Zr2NbNi4Si4 (Imm2)

This crystal was derived from Ti3Ni4Si4 (Immm) by replacing 66.7% of the Ti by Zr in an ordered pattern, then replacing Ti by Nb.

Structure relaxed by r2SCAN in the program VASP. Also run on that structure: SOGGA (VASP) and all-electron WC (FLEUR). Relaxed separately: the machine-learned potential MACE-MPA-0.

Computing times, on virtual CPUs of a shared AMD EPYC server
Method | k-points | One run
r2SCAN (VASP) | 9×9×9 | not given
SOGGA (VASP) | 9×9×9 | not given
WC (FLEUR) | 9×9×9 | 41 min on 8 CPUs
MACE-MPA-0 | n/a | under 1 s on 1 CPU
One run is the wall time to compute the 11-atom cell from scratch, at fixed geometry with those k-points, plus any analysis of its bands, orbitals and charges, which differs between methods.

The properties listed below are for a state with no moment on Ni. SOGGA is a GGA for solids, which keeps the gradient expansion to second order. The density of states is a broadened average over interpolated bands, and can be 20% or more from the value at the Fermi level itself.

Property | Method and value
Formation energy (eV/atom) | r2SCAN gives −0.831, MACE-MPA-0 gives −0.808
Volume per atom (Å³) | r2SCAN gives 13.80, MACE-MPA-0 gives 13.99
Bulk modulus (GPa) | MACE-MPA-0 gives 174
Density of states within 0.4 eV of E_F (states/eV per atom) | r2SCAN gives 0.48, SOGGA gives 0.52, WC gives 0.52

It has no band gap in r2SCAN.

At 0 K, MACE-MPA-0 finds no imaginary vibration in a supercell of 44 atoms.

data_Zr2NbNi4Si4
_symmetry_space_group_name_H-M 'Imm2'
_symmetry_Int_Tables_number 44
_cell_length_a 3.793
_cell_length_b 6.363
_cell_length_c 12.575
_cell_angle_alpha 90
_cell_angle_beta 90
_cell_angle_gamma 90
loop_
_atom_site_label
_atom_site_fract_x
_atom_site_fract_y
_atom_site_fract_z
Si1 0 0.19 0.4971
Si2 0 0 0.7858
Si3 0 0 0.2184
Zr1 0 0 0.0001
Zr2 0 0.5 0.1263
Nb1 0.5 0 0.3751
Ni1 0 0.3026 0.6749
Ni2 0 0.3017 0.3252